Relaxed structures: MgZn2

The amount of Li in MgZn2 was varied, by putting it in place of one Mg atom in cells of 36 and 12 atoms. In each cell the atoms and the lattice relaxed.

MgZn2 (P63/mmc), relaxed in PBE (SIESTA) (doubtful: the k-mesh, or the interpolation on it, may be too coarse):
{"group": "P6_3/mmc", "cell": {"a": 5.19, "c": 8.444}, "sites": [["Mg", "4f", "1/3", "2/3", 0.0632], ["Zn", "2a", 0, 0, 0], ["Zn", "6h", 0.1697, 0.3394, 0.75]]}

Li substituting for Mg in MgZn2 (P63/mmc), 8.33% Li, relaxed in r2SCAN (VASP):
{"group": "P31m", "cell": {"a": 8.901, "c": 8.372}, "sites": [["Li", "1a", 0, 0, 0.061], ["Mg", "1a", 0, 0, 0.432], ["Mg", "2b", "1/3", "2/3", 0.0625], ["Mg", "2b", "1/3", "2/3", 0.4374], ["Mg", "3c", 0, 0.6677, 0.5625], ["Mg", "3c", 0, 0.6714, 0.9394], ["Zn", "3c", 0, 0.1629, 0.7504], ["Zn", "3c", 0, 0.3331, 0.0004], ["Zn", "3c", 0, 0.3334, 0.5001], ["Zn", "3c", 0, 0.5041, 0.2506], ["Zn", "6d", 0.1635, 0.8317, 0.249], ["Zn", "6d", 0.1691, 0.5033, 0.7505]]}

Li substituting for Mg in MgZn2 (P63/mmc), 8.33% Li, relaxed in PBEsol (Quantum ESPRESSO):
{"group": "P31m", "cell": {"a": 8.856, "c": 8.325}, "sites": [["Li", "1a", 0, 0, 0.0605], ["Mg", "1a", 0, 0, 0.4306], ["Mg", "2b", "1/3", "2/3", 0.0625], ["Mg", "2b", "1/3", "2/3", 0.4374], ["Mg", "3c", 0, 0.6678, 0.5627], ["Mg", "3c", 0, 0.6725, 0.9397], ["Zn", "3c", 0, 0.1629, 0.7506], ["Zn", "3c", 0, 0.3333, 0.5001], ["Zn", "3c", 0, 0.3334, 0.0004], ["Zn", "3c", 0, 0.5042, 0.2506], ["Zn", "6d", 0.1635, 0.8316, 0.2489], ["Zn", "6d", 0.1691, 0.5034, 0.7506]]}

Li substituting for Mg in MgZn2 (P63/mmc), 8.33% Li, relaxed in PBE (SIESTA):
{"group": "P31m", "cell": {"a": 8.969, "c": 8.44}, "sites": [["Li", "1a", 0, 0, 0.0602], ["Mg", "1a", 0, 0, 0.4318], ["Mg", "2b", "1/3", "2/3", 0.063], ["Mg", "2b", "1/3", "2/3", 0.437], ["Mg", "3c", 0, 0.6675, 0.5629], ["Mg", "3c", 0, 0.6705, 0.9386], ["Zn", "3c", 0, 0.1628, 0.7501], ["Zn", "3c", 0, 0.3333, 0.5001], ["Zn", "3c", 0, 0.3342, 0.0004], ["Zn", "3c", 0, 0.5041, 0.2509], ["Zn", "6d", 0.1637, 0.8313, 0.249], ["Zn", "6d", 0.1692, 0.503, 0.7508]]}

Li substituting for Mg in MgZn2 (P63/mmc), 25% Li, relaxed in r2SCAN (VASP):
12
Lattice="5.107 0 0 -2.5535 4.4228 0 0 0 8.4022" pbc="T T T"
Zn 0 0 0.015
Li 0 2.949 0.497
Zn 1.295 0.748 2.089
Zn 3.812 0.748 2.089
Zn 2.554 2.927 2.089
Mg 0 2.949 3.627
Zn 0 0 4.205
Mg 2.554 1.474 4.725
Zn 0 1.5 6.317
Zn -1.254 3.673 6.317
Zn 1.254 3.673 6.317
Mg 2.554 1.474 7.925

Li substituting for Mg in MgZn2 (P63/mmc), 25% Li, relaxed in PBEsol (Quantum ESPRESSO):
12
Lattice="5.0777 0 0 -2.5389 4.3974 0 0 0 8.3512" pbc="T T T"
Zn 0 0 0.012
Li 0 2.932 0.502
Zn 1.288 0.744 2.074
Zn 3.79 0.744 2.074
Zn 2.539 2.91 2.074
Mg 0 2.932 3.595
Zn 0 0 4.179
Mg 2.539 1.466 4.7
Zn 0 1.492 6.28
Zn -1.247 3.651 6.28
Zn 1.247 3.651 6.28
Mg 2.539 1.466 7.881

Li substituting for Mg in MgZn2 (P63/mmc), 25% Li, relaxed in PBE (SIESTA):
12
Lattice="5.1519 0 0 -2.576 4.4617 0 0 0 8.4666" pbc="T T T"
Zn 0 0 0.009
Li 0 2.974 0.51
Zn 1.31 0.756 2.106
Zn 3.842 0.756 2.106
Zn 2.576 2.949 2.106
Mg 0 2.974 3.652
Zn 0 0 4.236
Mg 2.576 1.487 4.764
Zn 0 1.516 6.366
Zn -1.263 3.704 6.366
Zn 1.263 3.704 6.366
Mg 2.576 1.487 7.977
